Monoclinic InAsOF5 from first principles

InAsOF5 was derived from InSbOF5 (C2/m; itself made from Sn2OF5 by substitution) by replacing Sb by As.

How was it computed?
PBEsol: plane-wave DFT (VASP), gave the structure
HSE06@PBE: hybrid DFT (GPAW), at the PBEsol geometry
SevenNet-0: machine-learned potential, relaxed for itself

Computing times, on virtual CPUs of a shared server
Method | k-points | One run
PBEsol (VASP) | 4×4×3 | not given
HSE06@PBE (GPAW) | 3×3×2 | 4.2 min on 6 CPUs
SevenNet-0 | n/a | under 1 s on 1 CPU
One run is the wall time to compute the 16-atom cell from scratch, at fixed geometry with those k-points, plus any analysis of its bands, orbitals and charges, which differs between methods.

Where are the atoms?
{"space_group": "C2/m (No. 12)", "abc_angstrom": [9.049, 6.938, 8.267], "angles": [90, 114.08, 90], "sites": [["O", "4h", 0, 0.173, 0.5], ["F", "4i", 0.1583, 0, 0.8066], ["F", "4i", 0.2583, 0, 0.5115], ["F", "4i", 0.3965, 0, 0.2387], ["F", "8j", 0.0937, 0.1841, 0.2417], ["In", "2b", 0, 0.5, 0], ["In", "2d", 0, 0.5, 0.5], ["As", "4i", 0.0417, 0, 0.3529]]}

As has 4 F at 1.75 to 1.86 and 2 O at 1.85 Å.

What does the calculation predict?
Band gap (eV): PBEsol gives 1.26, HSE06@PBE gives 2.17
Formation energy (eV/atom): PBEsol gives −2.002, SevenNet-0 gives −1.975
Volume per atom (Å³): PBEsol gives 14.81, SevenNet-0 gives 14.70
Harmonic-mean electron mass (m_e): PBEsol gives 0.480

In PBEsol the gap is indirect; the valence edge is mainly In s and F p; the conduction edge is mainly F p and As s. Local-orbital PBE in the program CP2K has no result, as its relaxation didn't settle in 14 steps.

What is known of its stability?
At 0 K, SevenNet-0 finds almost no stiffness against one strain.